Relaxed structures: TiNbMoAl

In TiNbMoAl, one Al atom in 8 was replaced by Si or Hg. All runs used one cell of 32 atoms, in which the atoms and the lattice relaxed.

TiNbMoAl (P4mm), relaxed in PBEsol:
{"group": "P4mm", "cell": {"a": 3.242, "c": 6.108}, "sites": [["Al", "1b", 0.5, 0.5, 0.7424], ["Mo", "1b", 0.5, 0.5, 0.2338], ["Nb", "1a", 0, 0, 0.4759], ["Ti", "1a", 0, 0, 0.001]]}

TiNbMoAl (P4mm), relaxed in r2SCAN+SOC:
{"group": "P4mm", "cell": {"a": 3.269, "c": 6.142}, "sites": [["Al", "1b", 0.5, 0.5, 0.7421], ["Mo", "1b", 0.5, 0.5, 0.2344], ["Nb", "1a", 0, 0, 0.4762], ["Ti", "1a", 0, 0, 0.0004]]}

TiNbMoAl (P4mm), relaxed in HSE06:
{"group": "P4mm", "cell": {"a": 3.256, "c": 6.139}, "sites": [["Al", "1b", 0.5, 0.5, 0.7416], ["Mo", "1b", 0.5, 0.5, 0.234], ["Nb", "1a", 0, 0, 0.4748], ["Ti", "1a", 0, 0, 0.0026]]}

TiNbMoAl (P4mm), relaxed in HISS:
{"group": "P4mm", "cell": {"a": 3.252, "c": 6.131}, "sites": [["Al", "1b", 0.5, 0.5, 0.7417], ["Mo", "1b", 0.5, 0.5, 0.2343], ["Nb", "1a", 0, 0, 0.4744], ["Ti", "1a", 0, 0, 0.0027]]}

Si substituting for Al in TiNbMoAl (P4mm), 1 in 8, relaxed in r2SCAN:
{"group": "I4mm", "cell": {"a": 9.251, "c": 12.185}, "sites": [["Al", "2a", 0, 0, 0.8708], ["Al", "4b", 0, 0.5, 0.3711], ["Al", "8c", 0.2451, 0.2451, 0.8711], ["Mo", "2a", 0, 0, 0.1192], ["Mo", "2a", 0, 0, 0.6132], ["Mo", "4b", 0, 0.5, 0.1173], ["Mo", "8c", 0.2499, 0.2499, 0.6173], ["Nb", "8d", 0, 0.2471, 0.2419], ["Nb", "8d", 0, 0.2505, 0.7364], ["Si", "2a", 0, 0, 0.3714], ["Ti", "8d", 0, 0.2484, 0.4963], ["Ti", "8d", 0, 0.25, 0.0022]]}

Si substituting for Al in TiNbMoAl (P4mm), 1 in 8, relaxed in PBEsol:
{"group": "I4mm", "cell": {"a": 9.178, "c": 12.116}, "sites": [["Al", "2a", 0, 0, 0.8708], ["Al", "4b", 0, 0.5, 0.3712], ["Al", "8c", 0.2452, 0.2452, 0.8713], ["Mo", "2a", 0, 0, 0.1188], ["Mo", "2a", 0, 0, 0.6129], ["Mo", "4b", 0, 0.5, 0.1171], ["Mo", "8c", 0.2499, 0.2499, 0.617], ["Nb", "8d", 0, 0.247, 0.2419], ["Nb", "8d", 0, 0.2505, 0.7362], ["Si", "2a", 0, 0, 0.3717], ["Ti", "8d", 0, 0.2484, 0.4965], ["Ti", "8d", 0, 0.25, 0.0024]]}

Si substituting for Al in TiNbMoAl (P4mm), 1 in 8, relaxed in r2SCAN+SOC:
{"group": "I4mm", "cell": {"a": 9.25, "c": 12.188}, "sites": [["Al", "2a", 0, 0, 0.8708], ["Al", "4b", 0, 0.5, 0.3711], ["Al", "8c", 0.2451, 0.2451, 0.8711], ["Mo", "2a", 0, 0, 0.1192], ["Mo", "2a", 0, 0, 0.6132], ["Mo", "4b", 0, 0.5, 0.1173], ["Mo", "8c", 0.2499, 0.2499, 0.6173], ["Nb", "8d", 0, 0.2471, 0.2419], ["Nb", "8d", 0, 0.2505, 0.7364], ["Si", "2a", 0, 0, 0.3714], ["Ti", "8d", 0, 0.2484, 0.4964], ["Ti", "8d", 0, 0.25, 0.0022]]}

Si substituting for Al in TiNbMoAl (P4mm), 1 in 8, relaxed in HSE06:
{"group": "I4mm", "cell": {"a": 9.214, "c": 12.186}, "sites": [["Al", "2a", 0, 0, 0.8705], ["Al", "4b", 0, 0.5, 0.3708], ["Al", "8c", 0.2452, 0.2452, 0.8709], ["Mo", "2a", 0, 0, 0.119], ["Mo", "2a", 0, 0, 0.6133], ["Mo", "4b", 0, 0.5, 0.1171], ["Mo", "8c", 0.2499, 0.2499, 0.6172], ["Nb", "8d", 0, 0.2471, 0.241], ["Nb", "8d", 0, 0.2505, 0.7357], ["Si", "2a", 0, 0, 0.371], ["Ti", "8d", 0, 0.2487, 0.4976], ["Ti", "8d", 0, 0.25, 0.0033]]}

Si substituting for Al in TiNbMoAl (P4mm), 1 in 8, relaxed in HISS:
{"group": "I4mm", "cell": {"a": 9.2, "c": 12.172}, "sites": [["Al", "2a", 0, 0, 0.8706], ["Al", "4b", 0, 0.5, 0.3709], ["Al", "8c", 0.2452, 0.2452, 0.871], ["Mo", "2a", 0, 0, 0.1192], ["Mo", "2a", 0, 0, 0.6133], ["Mo", "4b", 0, 0.5, 0.1171], ["Mo", "8c", 0.2499, 0.2499, 0.6172], ["Nb", "8d", 0, 0.2472, 0.2408], ["Nb", "8d", 0, 0.2504, 0.7356], ["Si", "2a", 0, 0, 0.3708], ["Ti", "8d", 0, 0.2487, 0.4978], ["Ti", "8d", 0, 0.25, 0.0033]]}

Hg substituting for Al in TiNbMoAl (P4mm), 1 in 8, relaxed in r2SCAN:
{"group": "I4mm", "cell": {"a": 9.266, "c": 12.34}, "sites": [["Al", "2a", 0, 0, 0.8712], ["Al", "4b", 0, 0.5, 0.37], ["Al", "8c", 0.2499, 0.2499, 0.8707], ["Hg", "2a", 0, 0, 0.3773], ["Mo", "2a", 0, 0, 0.1153], ["Mo", "2a", 0, 0, 0.6229], ["Mo", "4b", 0, 0.5, 0.1162], ["Mo", "8c", 0.25, 0.25, 0.6171], ["Nb", "8d", 0, 0.2499, 0.7383], ["Nb", "8d", 0, 0.251, 0.2357], ["Ti", "8d", 0, 0.2503, 0.9995], ["Ti", "8d", 0, 0.2531, 0.5019]]}

Hg substituting for Al in TiNbMoAl (P4mm), 1 in 8, relaxed in PBEsol:
{"group": "I4mm", "cell": {"a": 9.188, "c": 12.272}, "sites": [["Al", "2a", 0, 0, 0.8712], ["Al", "4b", 0, 0.5, 0.3703], ["Al", "8c", 0.25, 0.25, 0.3708], ["Hg", "2a", 0, 0, 0.377], ["Mo", "2a", 0, 0, 0.1151], ["Mo", "2a", 0, 0, 0.622], ["Mo", "4b", 0, 0.5, 0.116], ["Mo", "8c", 0.25, 0.25, 0.1168], ["Nb", "8d", 0, 0.2501, 0.7383], ["Nb", "8d", 0, 0.2511, 0.2356], ["Ti", "8d", 0, 0.2503, 0.9998], ["Ti", "8d", 0, 0.2528, 0.5023]]}

Hg substituting for Al in TiNbMoAl (P4mm), 1 in 8, relaxed in r2SCAN+SOC:
{"group": "I4mm", "cell": {"a": 9.266, "c": 12.333}, "sites": [["Al", "2a", 0, 0, 0.8712], ["Al", "4b", 0, 0.5, 0.3699], ["Al", "8c", 0.2497, 0.2497, 0.8707], ["Hg", "2a", 0, 0, 0.3777], ["Mo", "2a", 0, 0, 0.1156], ["Mo", "2a", 0, 0, 0.6229], ["Mo", "4b", 0, 0.5, 0.116], ["Mo", "8c", 0.25, 0.25, 0.6171], ["Nb", "8d", 0, 0.2499, 0.7383], ["Nb", "8d", 0, 0.2506, 0.236], ["Ti", "8d", 0, 0.2504, 0.9996], ["Ti", "8d", 0, 0.2531, 0.5016]]}

Hg substituting for Al in TiNbMoAl (P4mm), 1 in 8, relaxed in HSE06:
{"group": "I4mm", "cell": {"a": 9.23, "c": 12.33}, "sites": [["Al", "2a", 0, 0, 0.8712], ["Al", "4b", 0, 0.5, 0.3698], ["Al", "8c", 0.2499, 0.2499, 0.3704], ["Hg", "2a", 0, 0, 0.3765], ["Mo", "2a", 0, 0, 0.1153], ["Mo", "2a", 0, 0, 0.6228], ["Mo", "4b", 0, 0.5, 0.1161], ["Mo", "8c", 0.2499, 0.2499, 0.617], ["Nb", "8d", 0, 0.2496, 0.7378], ["Nb", "8d", 0, 0.2512, 0.2349], ["Ti", "8d", 0, 0.2504, 0.0006], ["Ti", "8d", 0, 0.253, 0.503]]}

Hg substituting for Al in TiNbMoAl (P4mm), 1 in 8, relaxed in HISS:
{"group": "I4mm", "cell": {"a": 9.222, "c": 12.304}, "sites": [["Al", "2a", 0, 0, 0.8714], ["Al", "4b", 0, 0.5, 0.37], ["Al", "8c", 0.2499, 0.2499, 0.3705], ["Hg", "2a", 0, 0, 0.3757], ["Mo", "2a", 0, 0, 0.1154], ["Mo", "2a", 0, 0, 0.6228], ["Mo", "4b", 0, 0.5, 0.1162], ["Mo", "8c", 0.2499, 0.2499, 0.6171], ["Nb", "8d", 0, 0.2494, 0.7376], ["Nb", "8d", 0, 0.2515, 0.2348], ["Ti", "8d", 0, 0.2503, 0.0007], ["Ti", "8d", 0, 0.2529, 0.503]]}
